Relaxed structures: YZnSn

Biaxial strain was applied to YZnSn in the (0001) plane. Positive strain is tensile. The atoms and the rest of the lattice relaxed, so that the only stress is the imposed one.

YZnSn (P63/mmc), unstable to distortion according to a learned potential, relaxed in r2SCAN+D3(BJ) (doubtful: the k-mesh, or the interpolation on it, may be too coarse):
{"group": "P6_3/mmc", "cell": {"a": 4.535, "c": 7.435}, "sites": [["Sn", "2d", "1/3", "2/3", 0.75], ["Y", "2a", 0, 0, 0], ["Zn", "2c", "1/3", "2/3", 0.25]]}

YZnSn (P63/mmc), unstable to distortion according to a learned potential, relaxed in HSE06 (doubtful: the k-mesh, or the interpolation on it, may be too coarse):
{"group": "P6_3/mmc", "cell": {"a": 4.638, "c": 7.235}, "sites": [["Sn", "2d", "1/3", "2/3", 0.75], ["Y", "2a", 0, 0, 0], ["Zn", "2c", "1/3", "2/3", 0.25]]}

YZnSn (P63/mmc), -0.5% biaxial strain in the (0001) plane, relaxed in r2SCAN (doubtful: the k-mesh, or the interpolation on it, may be too coarse):
{"group": "P6_3/mmc", "cell": {"a": 4.53, "c": 7.597}, "sites": [["Sn", "2d", "1/3", "2/3", 0.75], ["Y", "2a", 0, 0, 0], ["Zn", "2c", "1/3", "2/3", 0.25]]}

YZnSn (P63/mmc), -0.5% biaxial strain in the (0001) plane, relaxed in PBEsol (doubtful: the k-mesh, or the interpolation on it, may be too coarse):
{"group": "P6_3/mmc", "cell": {"a": 4.524, "c": 7.322}, "sites": [["Sn", "2d", "1/3", "2/3", 0.75], ["Y", "2a", 0, 0, 0], ["Zn", "2c", "1/3", "2/3", 0.25]]}

YZnSn (P63/mmc), -0.5% biaxial strain in the (0001) plane, relaxed in r2SCAN+D3(BJ) (doubtful: the k-mesh, or the interpolation on it, may be too coarse):
{"group": "P6_3/mmc", "cell": {"a": 4.513, "c": 7.489}, "sites": [["Sn", "2d", "1/3", "2/3", 0.75], ["Y", "2a", 0, 0, 0], ["Zn", "2c", "1/3", "2/3", 0.25]]}

YZnSn (P63/mmc), -0.5% biaxial strain in the (0001) plane, relaxed in HSE06 (doubtful: the k-mesh, or the interpolation on it, may be too coarse):
{"group": "P6_3/mmc", "cell": {"a": 4.615, "c": 7.275}, "sites": [["Sn", "2d", "1/3", "2/3", 0.75], ["Y", "2a", 0, 0, 0], ["Zn", "2c", "1/3", "2/3", 0.25]]}

YZnSn (P63/mmc), +0.5% biaxial strain in the (0001) plane, relaxed in r2SCAN (doubtful: the k-mesh, or the interpolation on it, may be too coarse):
{"group": "P6_3/mmc", "cell": {"a": 4.576, "c": 7.477}, "sites": [["Sn", "2d", "1/3", "2/3", 0.75], ["Y", "2a", 0, 0, 0], ["Zn", "2c", "1/3", "2/3", 0.25]]}

YZnSn (P63/mmc), +0.5% biaxial strain in the (0001) plane, relaxed in PBEsol (doubtful: the k-mesh, or the interpolation on it, may be too coarse):
{"group": "P6_3/mmc", "cell": {"a": 4.57, "c": 7.237}, "sites": [["Sn", "2d", "1/3", "2/3", 0.75], ["Y", "2a", 0, 0, 0], ["Zn", "2c", "1/3", "2/3", 0.25]]}

YZnSn (P63/mmc), +0.5% biaxial strain in the (0001) plane, relaxed in r2SCAN+D3(BJ) (doubtful: the k-mesh, or the interpolation on it, may be too coarse):
{"group": "P6_3/mmc", "cell": {"a": 4.558, "c": 7.389}, "sites": [["Sn", "2d", "1/3", "2/3", 0.75], ["Y", "2a", 0, 0, 0], ["Zn", "2c", "1/3", "2/3", 0.25]]}

YZnSn (P63/mmc), +0.5% biaxial strain in the (0001) plane, relaxed in HSE06 (doubtful: the k-mesh, or the interpolation on it, may be too coarse):
{"group": "P6_3/mmc", "cell": {"a": 4.661, "c": 7.203}, "sites": [["Sn", "2d", "1/3", "2/3", 0.75], ["Y", "2a", 0, 0, 0], ["Zn", "2c", "1/3", "2/3", 0.25]]}

YZnSn (P63/mmc), +1% biaxial strain in the (0001) plane, relaxed in r2SCAN (doubtful: the k-mesh, or the interpolation on it, may be too coarse):
{"group": "P6_3/mmc", "cell": {"a": 4.598, "c": 7.431}, "sites": [["Sn", "2d", "1/3", "2/3", 0.75], ["Y", "2a", 0, 0, 0], ["Zn", "2c", "1/3", "2/3", 0.25]]}

YZnSn (P63/mmc), +1% biaxial strain in the (0001) plane, relaxed in PBEsol (doubtful: the k-mesh, or the interpolation on it, may be too coarse):
{"group": "P6_3/mmc", "cell": {"a": 4.593, "c": 7.194}, "sites": [["Sn", "2d", "1/3", "2/3", 0.75], ["Y", "2a", 0, 0, 0], ["Zn", "2c", "1/3", "2/3", 0.25]]}

YZnSn (P63/mmc), +1% biaxial strain in the (0001) plane, relaxed in r2SCAN+D3(BJ) (doubtful: the k-mesh, or the interpolation on it, may be too coarse):
{"group": "P6_3/mmc", "cell": {"a": 4.581, "c": 7.345}, "sites": [["Sn", "2d", "1/3", "2/3", 0.75], ["Y", "2a", 0, 0, 0], ["Zn", "2c", "1/3", "2/3", 0.25]]}

YZnSn (P63/mmc), +1% biaxial strain in the (0001) plane, relaxed in HSE06 (doubtful: the k-mesh, or the interpolation on it, may be too coarse):
{"group": "P6_3/mmc", "cell": {"a": 4.684, "c": 7.17}, "sites": [["Sn", "2d", "1/3", "2/3", 0.75], ["Y", "2a", 0, 0, 0], ["Zn", "2c", "1/3", "2/3", 0.25]]}

YZnSn (P63/mmc), +1% biaxial strain in the (0001) plane, other dimensions held, relaxed in r2SCAN (doubtful: the k-mesh, or the interpolation on it, may be too coarse):
{"group": "P6_3/mmc", "cell": {"a": 4.598, "c": 7.528}, "sites": [["Sn", "2d", "1/3", "2/3", 0.75], ["Y", "2a", 0, 0, 0], ["Zn", "2c", "1/3", "2/3", 0.25]]}

YZnSn (P63/mmc), +1% biaxial strain in the (0001) plane, other dimensions held, relaxed in PBEsol (doubtful: the k-mesh, or the interpolation on it, may be too coarse):
{"group": "P6_3/mmc", "cell": {"a": 4.593, "c": 7.279}, "sites": [["Sn", "2d", "1/3", "2/3", 0.75], ["Y", "2a", 0, 0, 0], ["Zn", "2c", "1/3", "2/3", 0.25]]}

YZnSn (P63/mmc), +1% biaxial strain in the (0001) plane, other dimensions held, relaxed in r2SCAN+D3(BJ) (doubtful: the k-mesh, or the interpolation on it, may be too coarse):
{"group": "P6_3/mmc", "cell": {"a": 4.581, "c": 7.436}, "sites": [["Sn", "2d", "1/3", "2/3", 0.75], ["Y", "2a", 0, 0, 0], ["Zn", "2c", "1/3", "2/3", 0.25]]}

YZnSn (P63/mmc), +1% biaxial strain in the (0001) plane, other dimensions held, relaxed in HSE06 (doubtful: the k-mesh, or the interpolation on it, may be too coarse):
{"group": "P6_3/mmc", "cell": {"a": 4.684, "c": 7.237}, "sites": [["Sn", "2d", "1/3", "2/3", 0.75], ["Y", "2a", 0, 0, 0], ["Zn", "2c", "1/3", "2/3", 0.25]]}
